Relaxed structures: PtCuGaAs

Films of PtCuGaAs with (11-20) faces were cut to different thicknesses. Each has the bulk's composition, and bare surfaces. The in-plane lattice was held at the bulk's, and all atoms relaxed.

The (11-20) surface of PtCuGaAs (P3m1), 3.8 Å film, relaxed in PBEsol (GPAW):
8
Lattice="5.1529 0 0 0 6.601 0 0 0 14.9027" pbc="T T F"
Ga 1.295 4.951 6.05
As 3.871 1.65 6.211
Pt 0.003 0 7.451
Cu 2.56 0 7.451
Pt 0.003 3.3 7.451
Cu 2.56 3.3 7.451
As 3.871 4.951 8.692
Ga 1.295 1.65 8.852

The (11-20) surface of PtCuGaAs (P3m1), 5.7 Å film, relaxed in PBEsol (GPAW):
12
Lattice="5.1529 0 0 0 6.601 0 0 0 16.8054" pbc="T T F"
As 4.107 1.218 6.417
Cu 2.462 2.946 6.747
Pt 5.024 3.537 6.726
Ga 1.621 5.333 6.725
Cu 2.638 0.497 8.403
Ga 0.903 2.102 8.403
As 3.54 4.538 8.403
Pt 5.138 6.401 8.403
Cu 2.462 2.946 10.059
Pt 5.024 3.537 10.079
Ga 1.621 5.333 10.08
As 4.107 1.218 10.388

The (11-20) surface of PtCuGaAs (P3m1), 7.6 Å film, relaxed in PBEsol (GPAW):
16
Lattice="5.1529 0 0 0 6.601 0 0 0 18.7081" pbc="T T F"
As 3.885 1.238 5.858
Pt 0.63 2.536 6.679
Ga 0.854 4.927 6.774
Cu 3.181 3.133 7.091
Cu 2.279 0.558 7.501
Pt 4.882 0.168 8.032
As 3.568 4.741 8.807
Ga 1.331 2.503 9.003
Ga 1.331 5.804 9.705
As 3.568 1.44 9.901
Pt 4.882 3.468 10.676
Cu 2.279 3.858 11.208
Cu 3.181 6.433 11.617
Ga 0.854 1.627 11.934
Pt 0.63 5.837 12.03
As 3.885 4.538 12.85
